Relaxed structures: Cd2Zn3S3Te2

One point defect at a time was put into Cd2Zn3S3Te2: S vacancy (site 2 of 3); Zn vacancy (site 2 of 3); Te vacancy (site 2 of 2). The perfect cell has 30 atoms. Its lattice was held, and the atoms relaxed.

Cd2Zn3S3Te2 (R3m), relaxed in r2SCAN:
{"group": "R3m", "cell": {"a": 4.159, "c": 50.839}, "sites": [["Cd", "3a", 0, 0, 0.2653], ["Cd", "3a", 0, 0, 0.461], ["S", "3a", 0, 0, 0.0527], ["S", "3a", 0, 0, 0.7774], ["S", "3a", 0, 0, 0.9149], ["Te", "3a", 0, 0, 0.3207], ["Te", "3a", 0, 0, 0.5165], ["Zn", "3a", 0, 0, 0.007], ["Zn", "3a", 0, 0, 0.7317], ["Zn", "3a", 0, 0, 0.8694]]}

Cd2Zn3S3Te2 (R3m), relaxed in PBEsol:
{"group": "R3m", "cell": {"a": 4.124, "c": 50.449}, "sites": [["Cd", "3a", 0, 0, 0.2652], ["Cd", "3a", 0, 0, 0.461], ["S", "3a", 0, 0, 0.0528], ["S", "3a", 0, 0, 0.7775], ["S", "3a", 0, 0, 0.915], ["Te", "3a", 0, 0, 0.3206], ["Te", "3a", 0, 0, 0.5164], ["Zn", "3a", 0, 0, 0.007], ["Zn", "3a", 0, 0, 0.7316], ["Zn", "3a", 0, 0, 0.8694]]}

A neutral S vacancy (site 2 of 3) in Cd2Zn3S3Te2 (R3m), 30-atom cell, relaxed in r2SCAN:
29
Lattice="6.2391 -3.6022 0 6.2391 3.6022 0 -2.0797 1.2007 16.9464" pbc="T T T"
Zn 4.171 0.003 0.407
Zn 8.315 0.002 0.388
Zn 6.242 3.591 0.407
S 8.296 0.013 2.745
S 4.194 0.015 2.758
S 6.243 3.564 2.758
Zn 6.248 1.196 3.231
Zn 2.085 1.201 3.466
Zn 10.401 1.197 3.466
S 4.159 -2.393 5.747
S 2.072 1.197 5.747
Cd 6.245 -0.732 6.358
Cd 4.509 2.2 6.379
Cd 7.916 2.162 6.358
Te 6.238 -1.159 9.234
Te 4.196 2.381 9.248
Te 8.282 2.381 9.234
Zn 4.158 -2.398 10.2
Zn 2.076 1.2 10.2
Zn 6.244 1.198 10.339
S 4.16 -2.402 12.559
S 2.081 1.201 12.559
S 6.238 1.201 12.661
Cd 0.002 0.024 13.467
Cd 4.14 -0.014 13.467
Cd 8.338 -0.011 13.466
Te 0.009 0.007 16.334
Te 4.158 -0.012 16.334
Te 8.322 -0.002 16.333

A neutral S vacancy (site 2 of 3) in Cd2Zn3S3Te2 (R3m), 30-atom cell, relaxed in PBEsol:
29
Lattice="6.1859 -3.5714 0 6.1859 3.5714 0 -2.062 1.1905 16.8165" pbc="T T T"
Zn 4.142 0.008 0.418
Zn 8.235 0.008 0.397
Zn 6.188 3.552 0.418
S 8.227 0.012 2.737
S 4.153 0.014 2.752
S 6.189 3.539 2.752
Zn 6.192 1.187 3.35
Zn 2.065 1.192 3.422
Zn 10.31 1.187 3.422
S 4.123 -2.376 5.705
S 2.057 1.189 5.705
Cd 6.188 -0.751 6.29
Cd 4.475 2.178 6.302
Cd 7.869 2.16 6.29
Te 6.185 -1.14 9.139
Te 4.167 2.356 9.147
Te 8.204 2.357 9.139
Zn 4.123 -2.379 10.106
Zn 2.06 1.19 10.106
Zn 6.188 1.189 10.266
S 2.063 1.191 12.45
S 10.31 1.189 12.45
S 6.185 1.191 12.568
Cd 0.002 0.028 13.367
Cd 4.101 -0.016 13.367
Cd 8.27 -0.013 13.366
Te 0.012 0.012 16.205
Te 4.12 -0.017 16.205
Te 8.246 0.001 16.204

A neutral Zn vacancy (site 2 of 3) in Cd2Zn3S3Te2 (R3m), 30-atom cell, spin-polarized, relaxed in r2SCAN:
29
Lattice="6.2391 -3.6022 0 6.2391 3.6022 0 -2.0797 1.2007 16.9464" pbc="T T T"
Zn 0.001 0.027 0.508
Zn 4.137 -0.015 0.508
Zn 8.344 -0.014 0.505
S 3.917 -0.142 2.71
S 8.562 -0.14 2.708
S 0.001 0.281 2.71
Zn 2.081 1.202 3.33
Zn 10.398 1.199 3.33
S 6.236 1.203 5.438
S 2.079 1.202 5.689
S 10.397 1.2 5.689
Cd 6.238 -1.1 6.326
Cd 4.244 2.352 6.335
Cd 8.231 2.352 6.326
Te 6.239 -1.194 9.267
Te 4.165 2.398 9.276
Te 8.313 2.398 9.267
Zn 4.159 -2.398 10.306
Zn 2.077 1.199 10.306
Zn 6.242 1.199 10.327
S 4.159 -2.392 12.622
S 2.072 1.196 12.622
S 6.247 1.196 12.638
Cd 4.156 0.009 13.493
Cd 8.332 -0.007 13.494
Cd 6.229 3.6 13.493
Te 4.16 0.038 16.321
Te 8.355 -0.021 16.321
Te 6.206 3.583 16.321

A neutral Zn vacancy (site 2 of 3) in Cd2Zn3S3Te2 (R3m), 30-atom cell, spin-polarized, relaxed in PBEsol:
29
Lattice="6.1859 -3.5714 0 6.1859 3.5714 0 -2.062 1.1905 16.8165" pbc="T T T"
Zn 0 0.031 0.512
Zn 4.097 -0.016 0.512
Zn 8.277 -0.017 0.506
S 3.911 -0.125 2.712
S 8.465 -0.125 2.705
S 0.002 0.247 2.712
Zn 2.064 1.191 3.3
Zn 10.31 1.189 3.3
S 6.184 1.192 5.343
S 2.062 1.192 5.652
S 10.309 1.19 5.652
Cd 6.185 -1.079 6.277
Cd 4.22 2.325 6.286
Cd 8.151 2.326 6.277
Te 6.185 -1.179 9.178
Te 4.133 2.376 9.188
Te 8.237 2.376 9.178
Zn 4.123 -2.377 10.222
Zn 2.058 1.189 10.222
Zn 6.188 1.189 10.255
S 4.123 -2.371 12.524
S 2.053 1.186 12.524
S 6.193 1.186 12.55
Cd 4.118 0.008 13.395
Cd 8.263 -0.009 13.394
Cd 6.176 3.572 13.395
Te 4.123 0.038 16.196
Te 8.285 -0.021 16.195
Te 6.152 3.554 16.196

A neutral Te vacancy (site 2 of 2) in Cd2Zn3S3Te2 (R3m), 30-atom cell, relaxed in r2SCAN:
29
Lattice="6.2391 -3.6022 0 6.2391 3.6022 0 -2.0797 1.2007 16.9464" pbc="T T T"
Zn 0.066 -0.038 0.396
Zn 4.176 -0.029 0.365
Zn 8.353 0 0.365
S 8.41 -0.066 2.698
S 0.085 -0.049 2.714
S 4.262 -0.046 2.698
Zn 4.187 -2.417 3.38
Zn 2.183 1.023 3.421
Zn 6.444 1.2 3.421
S 4.253 -2.455 5.694
S 2.219 0.952 5.756
S 6.524 1.204 5.756
Cd 6.416 -1.26 6.325
Cd 4.299 2.278 6.325
Cd 2.361 -1.363 7.291
Te 6.169 -1.242 9.216
Te 4.16 2.483 9.216
Zn 3.535 -2.041 9.648
Zn 5.87 0.999 10.415
Zn 2.069 1.621 10.415
S 3.927 -2.267 12.255
S 1.969 1.257 12.637
S 6.135 1.268 12.637
Cd -0.279 0.161 13.323
Cd 4.045 -0.039 13.495
Cd 8.296 0.119 13.495
Te 0.019 -0.011 16.207
Te 4.189 -0.032 16.307
Te 8.361 -0.009 16.307

A neutral Te vacancy (site 2 of 2) in Cd2Zn3S3Te2 (R3m), 30-atom cell, relaxed in PBEsol:
29
Lattice="6.1859 -3.5714 0 6.1859 3.5714 0 -2.062 1.1905 16.8165" pbc="T T T"
Zn 0.059 -0.034 0.396
Zn 4.141 -0.025 0.36
Zn 8.278 -0.002 0.36
S 8.334 -0.069 2.683
S 0.077 -0.044 2.702
S 4.227 -0.04 2.683
Zn 4.161 -2.402 3.356
Zn 2.16 1.046 3.393
Zn 6.36 1.178 3.393
S 4.212 -2.432 5.666
S 2.198 0.944 5.723
S 6.467 1.195 5.723
Cd 6.36 -1.247 6.302
Cd 4.26 2.259 6.302
Cd 2.333 -1.347 7.221
Te 6.098 -1.25 9.148
Te 4.131 2.487 9.148
Zn 3.476 -2.007 9.599
Zn 5.863 1.009 10.314
Zn 2.058 1.561 10.314
S 3.904 -2.254 12.147
S 1.96 1.237 12.539
S 6.094 1.256 12.539
Cd -0.265 0.153 13.222
Cd 4.023 -0.042 13.375
Cd 8.234 0.109 13.375
Te 0.014 -0.008 16.08
Te 4.151 -0.032 16.168
Te 8.289 -0.007 16.168
